Relaxed structures: HfTeH2

In HfTeH2, a fraction x of the Hf atoms was replaced by Ti. Every composition used one cell of 12 atoms with 3 of these sites, and the atoms and the lattice relaxed.

HfTeH2 (R3m), relaxed in MS-PBEl (VASP):
{"group": "R3m", "cell": {"a": 3.558, "c": 14.91}, "sites": [["H", "3a", 0, 0, 0.319], ["H", "3a", 0, 0, 0.619], ["Hf", "3a", 0, 0, 0.9999], ["Te", "3a", 0, 0, 0.7999]]}

HfTeH2 (R3m), relaxed in HISS+SOC (our DFT code):
{"group": "R3m", "cell": {"a": 3.572, "c": 14.828}, "sites": [["H", "3a", 0, 0, 0.3187], ["H", "3a", 0, 0, 0.6188], ["Hf", "3a", 0, 0, 0.0003], ["Te", "3a", 0, 0, 0.8]]}

Hf2TiTe3H6 (Cm), relaxed in MS-PBEl (VASP):
{"group": "Cm", "cell": {"a": 6.059, "b": 10.533, "c": 5.348, "beta": 112.28}, "sites": [["H", "2a", 0.1929, 0.5, 0.0521], ["H", "2a", 0.3726, 0, 0.1412], ["H", "4b", 0.1738, 0.1622, 0.0373], ["H", "4b", 0.3791, 0.3283, 0.1451], ["Hf", "4b", 0.002, 0.3333, 0.0023], ["Te", "2a", 0.1964, 0, 0.5971], ["Te", "4b", 0.205, 0.3362, 0.6031], ["Ti", "2a", 0.005, 0, 0.9946]]}

Hf2TiTe3H6 (Cm), relaxed in HISS+SOC (our DFT code):
{"group": "Cm", "cell": {"a": 6.078, "b": 10.619, "c": 5.318, "beta": 112.71}, "sites": [["H", "2a", 0.1414, 0.5, 0.8594], ["H", "2a", 0.3024, 0, 0.9389], ["H", "4b", 0.1267, 0.1799, 0.8497], ["H", "4b", 0.3313, 0.3409, 0.9672], ["Hf", "4b", 0.494, 0.1682, 0.9985], ["Te", "2a", 0.2993, 0.5, 0.4042], ["Te", "4b", 0.2911, 0.1625, 0.3961], ["Ti", "2a", 0.4839, 0.5, 0.0138]]}

HfTi2Te3H6 (Cm), relaxed in PBEsol (our DFT code):
{"group": "Cm", "cell": {"a": 5.927, "b": 10.271, "c": 5.215, "beta": 112.26}, "sites": [["H", "2a", 0.0087, 0, 0.0544], ["H", "2a", 0.2212, 0.5, 0.1423], ["H", "4b", 0.0229, 0.3291, 0.0557], ["H", "4b", 0.2081, 0.1691, 0.1397], ["Hf", "2a", 0.3333, 0, 0.0008], ["Te", "2a", 0.0399, 0.5, 0.5993], ["Te", "4b", 0.0282, 0.1695, 0.5913], ["Ti", "4b", 0.3327, 0.3327, 0.9953]]}

TiTeH2 (Cm), relaxed in r2SCAN (our DFT code):
{"group": "Cm", "cell": {"a": 5.895, "b": 3.403, "c": 5.232, "beta": 112.05}, "sites": [["H", "2a", 0.1211, 0.5, 0.8636], ["H", "2a", 0.3159, 0, 0.9477], ["Te", "2a", 0.2999, 0.5, 0.3996], ["Ti", "2a", 0.0008, 0, 0.0022]]}

TiTeH2 (started in Cm), relaxed in PBEsol (our DFT code):
{"group": "R3m", "cell": {"a": 3.366, "c": 14.263}, "sites": [["H", "3a", 0, 0, 0.3794], ["H", "3a", 0, 0, 0.6861], ["Te", "3a", 0, 0, 0.1978], ["Ti", "3a", 0, 0, 0.9989]]}

TiTeH2 (Cm), relaxed in MS-PBEl (VASP):
{"group": "Cm", "cell": {"a": 5.871, "b": 3.391, "c": 5.229, "beta": 111.99}, "sites": [["H", "2a", 0.1202, 0.5, 0.8604], ["H", "2a", 0.3166, 0, 0.9499], ["Te", "2a", 0.3002, 0.5, 0.4006], ["Ti", "2a", 0.0007, 0, 0.0022]]}

TiTeH2 (Cm), relaxed in HISS+SOC (our DFT code):
{"group": "Cm", "cell": {"a": 5.855, "b": 3.379, "c": 5.166, "beta": 112.19}, "sites": [["H", "2a", 0.1191, 0.5, 0.859], ["H", "2a", 0.3173, 0, 0.9521], ["Te", "2a", 0.2995, 0.5, 0.3976], ["Ti", "2a", 0.0018, 0, 0.0044]]}
